Computed properties of C4H5N3Se5 (P-1)

C4H5N3Se5 was derived from C4H5N3O5 (P-1) by replacing O by Se.

How was it computed?
The geometry is from r2SCAN+D3(BJ) (our DFT code, 500 eV cutoff) under symmetry constraints. Single-point runs followed with the hybrid HSE06+D3(BJ) (VASP).

Computing times, on virtual CPUs of a shared AMD EPYC server
Method | k-points | One run
r2SCAN+D3(BJ) (our DFT code) | 3×3×2 | 59 s on 2 CPUs
r2SCAN+D3(BJ) (VASP) | 3×3×2 | not given
r2SCAN+rVV10 (VASP) | 3×3×2 | not given
r2SCAN0 (our DFT code) | 2×2×1 | 95 s on 2 CPUs
HSE06+D3(BJ) (VASP) | 2×2×2 | not given
One run is the wall time to compute the 34-atom cell from scratch, at fixed geometry with those k-points, plus any analysis of its bands, orbitals and charges, which differs between methods. Semilocal runs correct the energies, forces and stresses of HSE06+D3(BJ) (VASP) for a coarse k-mesh, and a single run's time leaves them out.

An atom moved by 1.7 Å as the cell relaxed, so its bonds may not be those that it was built with. The cell's proportions changed by 69% as it relaxed. A machine-learned potential finds that this structure, once disturbed, distorts and gains at least 16 meV per atom. The formation energy's elemental references include diamond-cubic C. The HSE06+D3(BJ) k-mesh is coarse, which can put its gap about 0.05 eV off.

Where are the atoms?
Triclinic, P-1 (No. 2), with a = 7.291 Å, b = 8.194 Å, c = 9.965 Å, α = 83.9°, β = 71.4°, γ = 72.6°
H 2i (0.784, 0.624, 0.067), 2i (0.538, 0.588, 0.309), 2i (0.083, 0.083, 0.651), 2i (0.188, 0.376, 0.209), 2i (0.157, 0.641, 0.189)
C 2i (0.680, 0.116, 0.534), 2i (0.542, 0.143, 0.673), 2i (0.345, 0.095, 0.876), 2i (0.314, 0.273, 0.863)
N 2i (0.441, 0.298, 0.735), 2i (0.486, 0.018, 0.759), 2i (0.254, 0.002, 0.988)
Se 2i (0.771, 0.204, 0.052), 2i (0.042, 0.123, 0.150), 2i (0.735, 0.290, 0.415), 2i (0.206, 0.117, 0.507), 2i (0.170, 0.511, 0.303)

What does the calculation predict?
Property | Method and value
Band gap (eV) | r2SCAN+D3(BJ) gives 1.27, HSE06+D3(BJ) gives 1.82
Formation energy (eV/atom) | r2SCAN+D3(BJ) gives 0.175
Volume per atom (Å³) | r2SCAN+D3(BJ) gives 15.83
Harmonic-mean hole mass (m_e) | r2SCAN+D3(BJ) gives 1.25

In r2SCAN+D3(BJ) the gap is indirect; the valence edge is mainly N p, C p and Se p; the conduction edge is mainly C p and Se p. r2SCAN0 typically makes a semiconductor's gap 0.7 eV too wide. The hybrid r2SCAN0 in our DFT code disagrees on the band gap, giving 2.56 eV. The machine-learned potential SevenNet-0+D3(BJ) has no result, as it relaxes the crystal to another structure.

What is known of its stability?
At 0 K, rVV10 in our DFT code finds almost no stiffness against one strain. In r2SCAN+D3(BJ) it is unstable against its elements.